Relaxed structures: ZrPt3Se5Te3

One point defect at a time was put into ZrPt3Se5Te3: Se vacancy (site 1 of 5); Se vacancy (site 3 of 5). The perfect cell has 36 atoms. Its lattice was held, and the atoms relaxed.

ZrPt3Se5Te3 (P3m1), relaxed in r2SCAN+rVV10:
{"group": "P3m1", "cell": {"a": 3.858, "c": 22.306}, "sites": [["Pt", "1a", 0, 0, 0.2609], ["Pt", "1a", 0, 0, 0.4992], ["Pt", "1a", 0, 0, 0.7339], ["Se", "1b", "1/3", "2/3", 0.0772], ["Se", "1b", "1/3", "2/3", 0.3157], ["Se", "1b", "1/3", "2/3", 0.5565], ["Se", "1c", "2/3", "1/3", 0.2051], ["Se", "1c", "2/3", "1/3", 0.9385], ["Te", "1b", "1/3", "2/3", 0.7997], ["Te", "1c", "2/3", "1/3", 0.4357], ["Te", "1c", "2/3", "1/3", 0.6696], ["Zr", "1a", 0, 0, 0.008]]}

ZrPt3Se5Te3 (P3m1), relaxed in rVV10:
{"group": "P3m1", "cell": {"a": 3.932, "c": 22.304}, "sites": [["Pt", "1a", 0, 0, 0.2588], ["Pt", "1a", 0, 0, 0.4981], ["Pt", "1a", 0, 0, 0.7371], ["Se", "1b", "1/3", "2/3", 0.0778], ["Se", "1b", "1/3", "2/3", 0.3151], ["Se", "1b", "1/3", "2/3", 0.557], ["Se", "1c", "2/3", "1/3", 0.2017], ["Se", "1c", "2/3", "1/3", 0.9378], ["Te", "1b", "1/3", "2/3", 0.8042], ["Te", "1c", "2/3", "1/3", 0.4332], ["Te", "1c", "2/3", "1/3", 0.6712], ["Zr", "1a", 0, 0, 0.008]]}

A neutral Se vacancy (site 1 of 5) in ZrPt3Se5Te3 (P3m1), 36-atom cell, relaxed in r2SCAN+rVV10 (doubtful: the result may have an error that comes from the set-up or the analysis):
{"group": "P31m", "cell": {"a": 6.682, "c": 22.306}, "sites": [["Pt", "3c", 0, 0.3336, 0.2685], ["Pt", "3c", 0, 0.3338, 0.506], ["Pt", "3c", 0, 0.3341, 0.7332], ["Se", "1a", 0, 0, 0.0578], ["Se", "2b", "1/3", "2/3", 0.0577], ["Se", "2b", "1/3", "2/3", 0.7885], ["Se", "3c", 0, 0.6669, 0.919], ["Se", "3c", 0, 0.6692, 0.4487], ["Se", "3c", 0, 0.6868, 0.6813], ["Te", "1a", 0, 0, 0.3335], ["Te", "1a", 0, 0, 0.5732], ["Te", "2b", "1/3", "2/3", 0.3327], ["Te", "2b", "1/3", "2/3", 0.5686], ["Te", "3c", 0, 0.6667, 0.2024], ["Zr", "3c", 0, 0.3333, 0.9881]]}

A neutral Se vacancy (site 1 of 5) in ZrPt3Se5Te3 (P3m1), 36-atom cell, relaxed in rVV10 (doubtful: the result may have an error that comes from the set-up or the analysis):
{"group": "P31m", "cell": {"a": 6.81, "c": 22.304}, "sites": [["Pt", "3c", 0, 0.3335, 0.2615], ["Pt", "3c", 0, 0.3337, 0.736], ["Pt", "3c", 0, 0.3341, 0.4952], ["Se", "1a", 0, 0, 0.9405], ["Se", "2b", "1/3", "2/3", 0.2053], ["Se", "2b", "1/3", "2/3", 0.9405], ["Se", "3c", 0, 0.6669, 0.0804], ["Se", "3c", 0, 0.6698, 0.5539], ["Se", "3c", 0, 0.6867, 0.3149], ["Te", "1a", 0, 0, 0.4265], ["Te", "1a", 0, 0, 0.6693], ["Te", "2b", "1/3", "2/3", 0.431], ["Te", "2b", "1/3", "2/3", 0.6702], ["Te", "3c", 0, 0.6669, 0.8033], ["Zr", "3c", 0, 0.3336, 0.0109]]}

A neutral Se vacancy (site 3 of 5) in ZrPt3Se5Te3 (P3m1), 36-atom cell, relaxed in r2SCAN+rVV10 (doubtful: the result may have an error that comes from the set-up or the analysis):
{"group": "P31m", "cell": {"a": 6.682, "c": 22.306}, "sites": [["Pt", "3c", 0, 0.6644, 0.5044], ["Pt", "3c", 0, 0.6659, 0.7349], ["Pt", "3c", 0, 0.6664, 0.2681], ["Se", "1a", 0, 0, 0.4482], ["Se", "1a", 0, 0, 0.9216], ["Se", "2b", "1/3", "2/3", 0.4469], ["Se", "2b", "1/3", "2/3", 0.6816], ["Se", "2b", "1/3", "2/3", 0.9212], ["Se", "3c", 0, 0.3109, 0.7876], ["Se", "3c", 0, 0.3338, 0.06], ["Te", "1a", 0, 0, 0.2022], ["Te", "2b", "1/3", "2/3", 0.2021], ["Te", "3c", 0, 0.3289, 0.5685], ["Te", "3c", 0, 0.3334, 0.3324], ["Zr", "3c", 0, 0.6666, 0.9904]]}

A neutral Se vacancy (site 3 of 5) in ZrPt3Se5Te3 (P3m1), 36-atom cell, relaxed in rVV10 (doubtful: the result may have an error that comes from the set-up or the analysis):
{"group": "P31m", "cell": {"a": 6.81, "c": 22.304}, "sites": [["Pt", "3c", 0, 0.6643, 0.4955], ["Pt", "3c", 0, 0.6664, 0.7359], ["Pt", "3c", 0, 0.6678, 0.2611], ["Se", "1a", 0, 0, 0.079], ["Se", "1a", 0, 0, 0.5532], ["Se", "2b", "1/3", "2/3", 0.0791], ["Se", "2b", "1/3", "2/3", 0.3161], ["Se", "2b", "1/3", "2/3", 0.5544], ["Se", "3c", 0, 0.3121, 0.2073], ["Se", "3c", 0, 0.3334, 0.9391], ["Te", "1a", 0, 0, 0.8032], ["Te", "2b", "1/3", "2/3", 0.8032], ["Te", "3c", 0, 0.3288, 0.4298], ["Te", "3c", 0, 0.3333, 0.6699], ["Zr", "3c", 0, 0.666, 0.0093]]}
